Orthorhombic IrNiSi from first principles

The starting structure is that of MnRhSi (Pnma), with Mn replaced by Ni, and Rh replaced by Ir.

Method
VASP relaxed the atoms and the lattice in PBE, with PBE PAW potentials (Si, Ni_pv, Ir), a 520 eV cutoff, Gaussian smearing of 0.1 eV and 5×7×4 k-points along the computed cell's own vectors. The spins are collinear and spin–orbit coupling is left out, so no moment has an orbital part. An atom's moment is the part within a sphere round it, so the atoms' moments needn't add up to the cell's.

Computing times, on virtual CPUs of a shared server
Method | k-points | Work | Runs | Total CPU time
PBE (VASP) | 5×7×4 | 1 cell of 12 atoms, relaxed | 6 | 2.9 h
A total includes any relaxation, mostly from another method's geometry, and further runs for band edges, spin states, other properties or references, whose cells and meshes can differ.

The PBE formation energy is against the pure elements, each relaxed by the same method, and has no fitted corrections. In a test on known compounds, such values lay typically 0.05 eV per atom from measured enthalpies, and over 0.18 in one case of ten. It doesn't show whether the crystal is stable against other compounds.

Results
Property | Method and value
Net spin moment of the 12-atom cell | PBE gives 0.00 μB
Formation energy | PBE gives −0.532 eV/atom
Volume | PBE gives 12.47 Å³ per atom

In PBE the state given has no atom with a moment of 0.1 μB or more, and no gap or one of under 0.1 eV. Its spins started with sizes of 1.5 μB on Ni. The crystal was first relaxed from a start with parallel spins, and two other patterns of signs were then tried at that geometry. Both ended with much the same moments as the first. An order that wasn't tried may lie lower. The relaxation kept the symmetry of the atoms and their starting spins. Any distortions of under 0.02 Å were then averaged out.

Structure
The crystal is orthorhombic (Pnma). Its 12-atom cell in extended XYZ format, in Å:
12
Lattice="5.1418 0 0 0 3.8974 0 0 0 7.467" pbc="T T T"
Si 1.028 0.974 6.655
Si 3.599 0.974 4.546
Si 4.114 2.923 0.812
Si 1.543 2.923 2.921
Ni 2.411 2.923 5.295
Ni 0.16 0.974 1.561
Ni 4.982 2.923 5.906
Ni 2.731 0.974 2.172
Ir 3.497 0.974 6.976
Ir 0.926 0.974 4.225
Ir 4.216 2.923 3.242
Ir 1.645 2.923 0.491

Spin moments in μB, in the same order of atoms:
PBE: 0.00 0.00 0.00 0.00 0.00 0.00 0.00 0.00 0.00 0.00 0.00 0.00